Computed properties of Be3CdZn3S7 (R3m)

The starting structure is that of ZnS (F-43m), with 1/7 of the Zn replaced by Cd and 3/7 of the Zn replaced by Be in one ordered arrangement.

Method
Our DFT code relaxed the cell in r2SCAN, with our DFT code's soft PAW datasets, plane waves to 500 eV, Gaussian smearing of 0.02 eV. That geometry also served for the hybrid HSE06 (VASP).

Computing times, on virtual CPUs of a shared AMD EPYC server
Method | k-points | One run
r2SCAN (our DFT code) | 7×7×7 | 2.9 min on 1 CPU
r2SCAN+D3(BJ)-ATM (our DFT code) | 7×7×7 | 71 s on 1 CPU
HISS (our DFT code) | 4×4×4 | 76 s on 2 CPUs
HSE06 (VASP) | 4×4×4 | not given
One run is the wall time to compute the 14-atom cell from scratch, at fixed geometry with those k-points, plus any analysis of its bands, orbitals and charges, which differs between methods. Semilocal runs correct the energies, forces and stresses of HSE06 (VASP) for a coarse k-mesh, and a single run's time leaves them out.

The formation energy's elemental references include the S8 molecule. For the thermal conductivity, force constants were fitted to randomly displaced supercells, with k-meshes of their own, for the phonons' Boltzmann equation with three-phonon, four-phonon and isotope scattering. The crystal is perfect, ordered and at its 0 K volume, and conduction and scattering by electrons are left out. With r2SCAN or PBEsol, half of about 90 measured crystals came within a fifth and nine in ten within a factor of 2, not counting the softest and most anharmonic, for which no value is given. A random alloy can conduct several times less than an ordered one, and tens of times less if its masses differ widely. A learned potential lacks long-range dipole forces, and is typically 10 to 25% from DFT. The HSE06 k-mesh is coarse, which can put its gap about 0.05 eV off.

Structure
The crystal is trigonal (R3m). Its primitive cell in POSCAR format:
Be3CdZn3S7
1.0
1.8447 3.1951 0
-1.8447 3.1951 0
0 -2.1301 21.4653
Be S Zn Cd
3 7 3 1
Direct
0.5686 0.5686 0.7057
0.1434 0.1434 0.4302
0.4342 0.4342 0.3027
0.9614 0.9614 0.8842
0.2452 0.2452 0.7355
0.5362 0.5362 0.6087
0.8201 0.8201 0.4603
0.1109 0.1109 0.3327
0.402 0.402 0.206
0.6775 0.6775 0.0324
0.9972 0.9972 0.9915
0.2811 0.2811 0.8434
0.856 0.856 0.5681
0.7162 0.7162 0.1487

Properties
Property | r2SCAN | HSE06
Band gap (eV) | 2.39 | 2.99
Formation energy (eV/atom) | −0.996 | n/a
Volume per atom (Å³) | 18.07 | n/a
Mean lattice thermal conductivity at 300 K (W/(m K)) | 11.52 | n/a

In r2SCAN the gap is direct; the valence edge is mainly S p.

Stability
At 0 K, r2SCAN finds no imaginary vibration at the zone centre.